Relaxed structures: Ag5Li3

Biaxial strain was applied to Ag5Li3 in the (110) plane. Positive strain is tensile. Indices refer to the conventional cell of the ordered crystal (P4/mmm). On the cubic axes of the simpler crystal in which Li and Ag aren't told apart, (110) is of the type {100}. The atoms and the rest of the lattice relaxed, so that the only stress is the imposed one.

Ag5Li3 (P4/mmm), relaxed in r2SCAN+D3(BJ) (VASP):
{"group": "P4/mmm", "cell": {"a": 2.871, "c": 16.51}, "sites": [["Ag", "1b", 0, 0, 0.5], ["Ag", "2g", 0, 0, 0.2502], ["Ag", "2h", 0.5, 0.5, 0.3756], ["Li", "1a", 0, 0, 0], ["Li", "2h", 0.5, 0.5, 0.1383]]}

Ag5Li3 (P4/mmm), relaxed in optB88-vdW (SIESTA):
{"group": "P4/mmm", "cell": {"a": 2.936, "c": 16.343}, "sites": [["Ag", "1b", 0, 0, 0.5], ["Ag", "2g", 0, 0, 0.2454], ["Ag", "2h", 0.5, 0.5, 0.3732], ["Li", "1a", 0, 0, 0], ["Li", "2h", 0.5, 0.5, 0.1347]]}

Ag5Li3 (P4/mmm), -1% biaxial strain in the (110) plane, relaxed in r2SCAN (VASP):
{"group": "Cmmm", "cell": {"a": 4.05, "b": 4.133, "c": 16.563}, "sites": [["Ag", "2d", 0, 0, 0.5], ["Ag", "4k", 0, 0, 0.2505], ["Ag", "4l", 0, 0.5, 0.3756], ["Li", "2a", 0, 0, 0], ["Li", "4l", 0, 0.5, 0.1393]]}

Ag5Li3 (P4/mmm), -1% biaxial strain in the (110) plane, relaxed in PBEsol (VASP):
{"group": "Cmmm", "cell": {"a": 4.004, "b": 4.081, "c": 16.422}, "sites": [["Ag", "2d", 0, 0, 0.5], ["Ag", "4k", 0, 0, 0.2522], ["Ag", "4l", 0, 0.5, 0.3764], ["Li", "2a", 0, 0, 0], ["Li", "4l", 0, 0.5, 0.14]]}

Ag5Li3 (P4/mmm), -1% biaxial strain in the (110) plane, relaxed in optB88-vdW (SIESTA):
{"group": "Cmmm", "cell": {"a": 4.108, "b": 4.19, "c": 16.205}, "sites": [["Ag", "2d", 0, 0, 0.5], ["Ag", "4k", 0, 0, 0.2435], ["Ag", "4l", 0, 0.5, 0.3723], ["Li", "2a", 0, 0, 0], ["Li", "4l", 0, 0.5, 0.133]]}

Ag5Li3 (P4/mmm), -0.5% biaxial strain in the (110) plane, relaxed in r2SCAN (VASP):
{"group": "Cmmm", "cell": {"a": 4.071, "b": 4.122, "c": 16.646}, "sites": [["Ag", "2d", 0, 0, 0.5], ["Ag", "4k", 0, 0, 0.2526], ["Ag", "4l", 0, 0.5, 0.3766], ["Li", "2a", 0, 0, 0], ["Li", "4l", 0, 0.5, 0.142]]}

Ag5Li3 (P4/mmm), -0.5% biaxial strain in the (110) plane, relaxed in PBEsol (VASP):
{"group": "Cmmm", "cell": {"a": 4.025, "b": 4.064, "c": 16.505}, "sites": [["Ag", "2d", 0, 0, 0.5], ["Ag", "4k", 0, 0, 0.2532], ["Ag", "4l", 0, 0.5, 0.3769], ["Li", "2a", 0, 0, 0], ["Li", "4l", 0, 0.5, 0.1409]]}

Ag5Li3 (P4/mmm), -0.5% biaxial strain in the (110) plane, relaxed in optB88-vdW (SIESTA):
{"group": "Cmmm", "cell": {"a": 4.129, "b": 4.169, "c": 16.287}, "sites": [["Ag", "2d", 0, 0, 0.5], ["Ag", "4k", 0, 0, 0.2446], ["Ag", "4l", 0, 0.5, 0.3728], ["Li", "2a", 0, 0, 0], ["Li", "4l", 0, 0.5, 0.134]]}

Ag5Li3 (P4/mmm), +0.5% biaxial strain in the (110) plane, relaxed in r2SCAN (VASP):
{"group": "Cmmm", "cell": {"a": 4.077, "b": 4.112, "c": 16.814}, "sites": [["Ag", "2d", 0, 0, 0.5], ["Ag", "4k", 0, 0, 0.2536], ["Ag", "4l", 0, 0.5, 0.3772], ["Li", "2a", 0, 0, 0], ["Li", "4l", 0, 0.5, 0.1425]]}

Ag5Li3 (P4/mmm), +0.5% biaxial strain in the (110) plane, relaxed in PBEsol (VASP):
{"group": "Cmmm", "cell": {"a": 4.024, "b": 4.065, "c": 16.67}, "sites": [["Ag", "2d", 0, 0, 0.5], ["Ag", "4k", 0, 0, 0.255], ["Ag", "4l", 0, 0.5, 0.3778], ["Li", "2a", 0, 0, 0], ["Li", "4l", 0, 0.5, 0.1427]]}

Ag5Li3 (P4/mmm), +0.5% biaxial strain in the (110) plane, relaxed in optB88-vdW (SIESTA):
{"group": "Cmmm", "cell": {"a": 4.13, "b": 4.17, "c": 16.45}, "sites": [["Ag", "2d", 0, 0, 0.5], ["Ag", "4k", 0, 0, 0.2464], ["Ag", "4l", 0, 0.5, 0.3737], ["Li", "2a", 0, 0, 0], ["Li", "4l", 0, 0.5, 0.1356]]}

Ag5Li3 (P4/mmm), +1% biaxial strain in the (110) plane, relaxed in r2SCAN (VASP) (doubtful):
{"group": "Cmmm", "cell": {"a": 4.051, "b": 4.132, "c": 16.897}, "sites": [["Ag", "2d", 0, 0, 0.5], ["Ag", "4k", 0, 0, 0.2539], ["Ag", "4l", 0, 0.5, 0.3773], ["Li", "2a", 0, 0, 0], ["Li", "4l", 0, 0.5, 0.1426]]}

Ag5Li3 (P4/mmm), +1% biaxial strain in the (110) plane, relaxed in PBEsol (VASP):
{"group": "Cmmm", "cell": {"a": 3.999, "b": 4.085, "c": 16.753}, "sites": [["Ag", "2d", 0, 0, 0.5], ["Ag", "4k", 0, 0, 0.2555], ["Ag", "4l", 0, 0.5, 0.3781], ["Li", "2a", 0, 0, 0], ["Li", "4l", 0, 0.5, 0.1432]]}

Ag5Li3 (P4/mmm), +1% biaxial strain in the (110) plane, relaxed in r2SCAN+D3(BJ) (VASP):
{"group": "Cmmm", "cell": {"a": 4.006, "b": 4.101, "c": 16.677}, "sites": [["Ag", "2d", 0, 0, 0.5], ["Ag", "4k", 0, 0, 0.2513], ["Ag", "4l", 0, 0.5, 0.3762], ["Li", "2a", 0, 0, 0], ["Li", "4l", 0, 0.5, 0.1392]]}

Ag5Li3 (P4/mmm), +1% biaxial strain in the (110) plane, relaxed in optB88-vdW (SIESTA):
{"group": "Cmmm", "cell": {"a": 4.108, "b": 4.191, "c": 16.532}, "sites": [["Ag", "2d", 0, 0, 0.5], ["Ag", "4k", 0, 0, 0.2471], ["Ag", "4l", 0, 0.5, 0.3741], ["Li", "2a", 0, 0, 0], ["Li", "4l", 0, 0.5, 0.1364]]}

Ag5Li3 (P4/mmm), +1% biaxial strain in the (110) plane, other dimensions held, relaxed in r2SCAN (VASP):
{"group": "Cmmm", "cell": {"a": 4.091, "b": 4.132, "c": 16.897}, "sites": [["Ag", "2d", 0, 0, 0.5], ["Ag", "4k", 0, 0, 0.2549], ["Ag", "4l", 0, 0.5, 0.3778], ["Li", "2a", 0, 0, 0], ["Li", "4l", 0, 0.5, 0.1434]]}

Ag5Li3 (P4/mmm), +1% biaxial strain in the (110) plane, other dimensions held, relaxed in PBEsol (VASP):
{"group": "Cmmm", "cell": {"a": 4.045, "b": 4.085, "c": 16.753}, "sites": [["Ag", "2d", 0, 0, 0.5], ["Ag", "4k", 0, 0, 0.257], ["Ag", "4l", 0, 0.5, 0.3788], ["Li", "2a", 0, 0, 0], ["Li", "4l", 0, 0.5, 0.1447]]}

Ag5Li3 (P4/mmm), +1% biaxial strain in the (110) plane, other dimensions held, relaxed in optB88-vdW (SIESTA):
{"group": "Cmmm", "cell": {"a": 4.149, "b": 4.191, "c": 16.532}, "sites": [["Ag", "2d", 0, 0, 0.5], ["Ag", "4k", 0, 0, 0.2486], ["Ag", "4l", 0, 0.5, 0.3748], ["Li", "2a", 0, 0, 0], ["Li", "4l", 0, 0.5, 0.1381]]}
